Computed properties of Mo4S3Se4Te (P3m1)

The starting structure is that of MoSe2 (P6_3/mmc), with 3/8 of the Se replaced by S and 1/8 of the Se replaced by Te in one ordered arrangement.

Method
Structure relaxed by rev-vdW-DF2 in the program VASP.

Computing times, on virtual CPUs of a shared server
Method | k-points | One run
rev-vdW-DF2 (VASP) | 12×12×1 | 2.6 min on 12 CPUs
r2SCAN+rVV10 (VASP) | 12×12×1 | 15 min on 6 CPUs
One run is the wall time to compute the 12-atom cell from scratch, at fixed geometry with those k-points, plus any analysis of its bands, orbitals and charges, which differs between methods.

Spin-orbit coupling is left out of the properties listed below, though the crystal holds Te. The formation energy's elemental references include the S8 molecule.

Structure
data_Mo4S3Se4Te
_symmetry_space_group_name_H-M 'P3m1'
_symmetry_Int_Tables_number 156
_cell_length_a 3.279
_cell_length_b 3.279
_cell_length_c 25.787
_cell_angle_alpha 90
_cell_angle_beta 90
_cell_angle_gamma 120
loop_
_atom_site_label
_atom_site_fract_x
_atom_site_fract_y
_atom_site_fract_z
S1 0 0 0.943
S2 0.3333 0.6667 0.0594
S3 0 0 0.3033
Se1 0.3333 0.6667 0.565
Se2 0 0 0.8183
Se3 0.3333 0.6667 0.6958
Se4 0.3333 0.6667 0.1841
Mo1 0 0 0.6304
Mo2 0.3333 0.6667 0.884
Mo3 0 0 0.1182
Mo4 0.3333 0.6667 0.3616
Te1 0 0 0.4369

Properties
Method | Band gap (eV) | Formation energy (eV/atom) | Volume per atom (Å³)
rev-vdW-DF2 | 0.11 | −0.736 | 20.01